Relaxed structures: Pb5SeTe4

Films of Pb5SeTe4 with (11-20) faces were cut to different thicknesses. Each has the bulk's composition, and bare surfaces. Indices refer to the conventional cell of the ordered crystal (R-3m). On the cubic axes of the simpler crystal in which Se and Te aren't told apart, (11-20) is of the type {110}. The in-plane lattice was held at the bulk's, and all atoms relaxed.

The (11-20) surface of Pb5SeTe4 (R-3m), 4.5 Å film, relaxed in PBEsol (VASP):
20
Lattice="18.5757 0.0013 0 -1.0942 7.7299 0 0 0 15.2515" pbc="T T F"
Te 14.854 0.788 6.413
Te 7.074 2.318 6.358
Te 10.408 5.413 6.358
Te 2.627 6.943 6.413
Se -0.547 3.865 6.737
Pb 1.532 1.6 6.769
Pb 15.949 6.132 6.769
Pb 9.288 0.001 6.904
Pb 12.617 3.088 6.892
Pb 4.865 4.643 6.892
Pb 8.741 3.866 8.347
Pb 5.412 0.778 8.36
Pb 12.069 6.953 8.36
Se 0 0 8.515
Pb 16.496 2.267 8.483
Pb 0.985 5.465 8.483
Te 3.174 3.078 8.839
Te 14.307 4.653 8.839
Te 10.955 1.548 8.894
Te 6.527 6.183 8.894

The (11-20) surface of Pb5SeTe4 (R-3m), 6.8 Å film, relaxed in PBEsol (VASP):
30
Lattice="18.5757 0.0013 0 -1.0942 7.7299 0 0 0 17.5031" pbc="T T F"
Te 14.81 0.727 6.505
Te 7.097 2.322 6.513
Te 10.385 5.409 6.513
Te 2.672 7.004 6.505
Pb 9.288 0.001 6.607
Pb 12.688 2.977 6.595
Pb 4.793 4.754 6.595
Pb 1.378 1.655 6.722
Se -0.547 3.865 6.74
Pb 16.104 6.076 6.722
Se 0 0 8.752
Pb 5.494 0.824 8.752
Te 10.959 1.55 8.752
Pb 16.391 2.259 8.752
Te 3.216 3.108 8.752
Pb 8.741 3.866 8.752
Te 14.265 4.623 8.752
Pb 1.09 5.473 8.752
Te 6.522 6.181 8.752
Pb 11.987 6.907 8.752
Pb 1.378 1.655 10.781
Se -0.547 3.865 10.763
Pb 16.104 6.076 10.781
Pb 9.288 0.001 10.896
Pb 12.688 2.977 10.908
Pb 4.793 4.754 10.908
Te 14.81 0.727 10.998
Te 7.097 2.322 10.99
Te 10.385 5.409 10.99
Te 2.672 7.004 10.998

The (11-20) surface of Pb5SeTe4 (R-3m), 9.0 Å film, relaxed in PBEsol (VASP):
40
Lattice="18.5757 0.0013 0 -1.0942 7.7299 0 0 0 19.7546" pbc="T T F"
Te 7.075 2.32 6.291
Te 10.406 5.412 6.291
Te 14.891 0.791 6.36
Te 2.59 6.94 6.36
Se -0.547 3.865 6.619
Pb 9.288 0.001 6.789
Pb 1.474 1.562 6.812
Pb 12.609 3.065 6.752
Pb 4.873 4.666 6.752
Pb 16.008 6.17 6.812
Pb 5.409 0.771 8.336
Pb 8.741 3.866 8.332
Pb 12.073 6.96 8.336
Pb 16.508 2.309 8.469
Pb 0.974 5.423 8.469
Se 0 0 8.702
Te 10.955 1.548 8.809
Te 3.226 3.119 8.769
Te 14.256 4.612 8.769
Te 6.526 6.183 8.809
Te 7.073 2.318 10.946
Te 10.408 5.413 10.946
Te 14.803 0.747 10.986
Te 2.678 6.984 10.986
Se -0.547 3.865 11.053
Pb 1.521 1.558 11.286
Pb 15.961 6.174 11.286
Pb 9.288 0.001 11.423
Pb 12.62 3.095 11.418
Pb 4.862 4.636 11.418
Pb 16.555 2.305 12.943
Pb 0.927 5.427 12.943
Pb 5.42 0.801 13.003
Pb 8.741 3.866 12.966
Pb 12.062 6.93 13.003
Se 0 0 13.136
Te 3.137 3.075 13.394
Te 14.344 4.656 13.394
Te 10.954 1.547 13.463
Te 6.528 6.185 13.463
